Monoclinic Zr2V6SiGe3 from first principles

This crystal was modelled from HfTa3Si2 (Fmm2) by replacing 75% of the Si by Ge in an ordered pattern, then replacing Ta by V, then replacing Hf by Zr.

How was it computed?
GPAW relaxed the cell in PBEsol, with GPAW's PBE PAW data sets, plane waves to 550 eV, Gaussian smearing of 0.1 eV. That geometry also served for r2SCAN (VASP). A copy was also relaxed with the machine-learned potential MACE-MPA-0.

Computing times, on virtual CPUs of a shared Intel Xeon server
Method | k-points | One run
PBEsol (GPAW) | 6×5×5 | 5.8 min on 8 CPUs
r2SCAN (VASP) | 6×5×5 | not given
MGGAC (VASP) | 6×5×5 | not given
MACE-MPA-0 | n/a | under 1 s on 1 CPU
One run is the wall time to compute the 12-atom cell from scratch, at fixed geometry with those k-points, plus any analysis of its bands, orbitals and charges, which differs between methods.

The spins were started parallel, and another order may lie lower.

What does the calculation predict?
Property | PBEsol | MACE-MPA-0 | r2SCAN
Formation energy (eV/atom) | −0.346 | −0.300 | n/a
Spin moment per atom (μB) | 0.07 | n/a | 0.16
Volume per atom (Å³) | 15.01 | 15.48 | n/a
Bulk modulus (GPa) | n/a | 146 | n/a

It has no band gap in PBEsol, and the states at the Fermi level are mainly V d.

What is known of its stability?
At 0 K, MACE-MPA-0 finds no imaginary vibration in a supercell of 24 atoms.

Where are the atoms?
The crystal is monoclinic (C2). Its primitive cell in extended XYZ format, in Å:
12
Lattice="-5.1567 -0.0013 0 -0.0012 -4.2885 -4.0736 -0.0012 -4.2885 4.0736" pbc="T T T"
Ge -3.868 -2.145 -0.826
Ge -1.291 -6.433 -0.823
Ge -1.29 -2.145 -0.833
Si -3.869 -6.434 -0.818
Zr -5.154 -4.279 -3.937
Zr -2.583 -4.3 0.136
V -2.601 -4.263 2.733
V -5.136 -4.316 -1.34
V -2.601 -3.067 -2.85
V -5.14 -3.056 1.269
V -2.598 -5.523 -2.804
V -5.136 -5.512 1.224